Relaxed structures: ZnSiO3

In ZnSiO3, every Zn atom was replaced by Mg, Cu, Cd or Sn. Each began in the structure of ZnSiO3, and the atoms and the lattice relaxed within its symmetry.

CuSiO3 (R32), spin-polarized, relaxed in PBEsol (VASP):
{"group": "R32", "cell": {"a": 4.867, "c": 12.795}, "sites": [["Cu", "6c", 0, 0, 0.3926], ["O", "9d", 0, 0.7292, 0], ["O", "9e", 0, 0.3607, 0.5], ["Si", "6c", 0, 0, 0.1014]]}
